Relaxed structures: Ta2Si4C5

In Ta2Si4C5, every Ta atom was replaced by Ti, Nb or Hf. Each began in the structure of Ta2Si4C5, and the atoms and the lattice relaxed within its symmetry.

Hf2Si4C5 (R-3m), held on the lattice of Ta2Si4C5, relaxed in rVV10:
{"group": "R-3m", "cell": {"a": 3.1, "c": 45.822}, "sites": [["C", "3a", 0, 0, 0], ["C", "6c", 0, 0, 0.1228], ["C", "6c", 0, 0, 0.2671], ["Hf", "6c", 0, 0, 0.3618], ["Si", "6c", 0, 0, 0.082], ["Si", "6c", 0, 0, 0.1949]]}
